Relaxed structures: ScAlN2

Biaxial strain was applied to ScAlN2 in the (100) plane. Positive strain is tensile. Indices refer to the conventional cell of the ordered crystal (P-4m2). The atoms and the rest of the lattice relaxed, so that the only stress is the imposed one.

ScAlN2 (P-4m2), -0.75% biaxial strain in the (100) plane, relaxed in PBEsol (VASP):
{"group": "Pmm2", "cell": {"a": 3.23, "b": 3.272, "c": 4.614}, "sites": [["Al", "1d", 0.5, 0.5, 0.5005], ["N", "1b", 0, 0.5, 0.275], ["N", "1c", 0.5, 0, 0.7231], ["Sc", "1a", 0, 0, 0.0013]]}

ScAlN2 (P-4m2), -0.75% biaxial strain in the (100) plane, relaxed in PBE (CP2K):
{"group": "Pmm2", "cell": {"a": 3.255, "b": 3.297, "c": 4.646}, "sites": [["Al", "1d", 0.5, 0.5, 0.5004], ["N", "1b", 0, 0.5, 0.275], ["N", "1c", 0.5, 0, 0.7234], ["Sc", "1a", 0, 0, 0.0012]]}

ScAlN2 (P-4m2), +0.75% biaxial strain in the (100) plane, relaxed in PBEsol (VASP):
{"group": "Pmm2", "cell": {"a": 3.237, "b": 3.278, "c": 4.683}, "sites": [["Al", "1d", 0.5, 0.5, 0.5004], ["N", "1b", 0, 0.5, 0.2745], ["N", "1c", 0.5, 0, 0.724], ["Sc", "1a", 0, 0, 0.0012]]}

ScAlN2 (P-4m2), +0.75% biaxial strain in the (100) plane, relaxed in PBE (CP2K):
{"group": "Pmm2", "cell": {"a": 3.264, "b": 3.304, "c": 4.716}, "sites": [["Al", "1d", 0.5, 0.5, 0.5003], ["N", "1b", 0, 0.5, 0.2743], ["N", "1c", 0.5, 0, 0.7243], ["Sc", "1a", 0, 0, 0.0011]]}

ScAlN2 (P-4m2), +1.5% biaxial strain in the (100) plane, relaxed in PBEsol (VASP):
{"group": "Pmm2", "cell": {"a": 3.222, "b": 3.303, "c": 4.718}, "sites": [["Al", "1d", 0.5, 0.5, 0.5007], ["N", "1b", 0, 0.5, 0.2734], ["N", "1c", 0.5, 0, 0.7237], ["Sc", "1a", 0, 0, 0.0022]]}

ScAlN2 (P-4m2), +1.5% biaxial strain in the (100) plane, relaxed in PBE (CP2K):
{"group": "Pmm2", "cell": {"a": 3.249, "b": 3.329, "c": 4.751}, "sites": [["Al", "1d", 0.5, 0.5, 0.5005], ["N", "1b", 0, 0.5, 0.2734], ["N", "1c", 0.5, 0, 0.7241], ["Sc", "1a", 0, 0, 0.002]]}

ScAlN2 (P-4m2), +1.5% biaxial strain in the (100) plane, other dimensions held, relaxed in PBEsol (VASP):
{"group": "Pmm2", "cell": {"a": 3.254, "b": 3.303, "c": 4.718}, "sites": [["Al", "1d", 0.5, 0.5, 0.5004], ["N", "1b", 0, 0.5, 0.274], ["N", "1c", 0.5, 0, 0.7244], ["Sc", "1a", 0, 0, 0.0013]]}

ScAlN2 (P-4m2), +1.5% biaxial strain in the (100) plane, other dimensions held, relaxed in PBE (CP2K):
{"group": "Pmm2", "cell": {"a": 3.28, "b": 3.329, "c": 4.751}, "sites": [["Al", "1d", 0.5, 0.5, 0.5002], ["N", "1b", 0, 0.5, 0.2738], ["N", "1c", 0.5, 0, 0.7248], ["Sc", "1a", 0, 0, 0.0012]]}
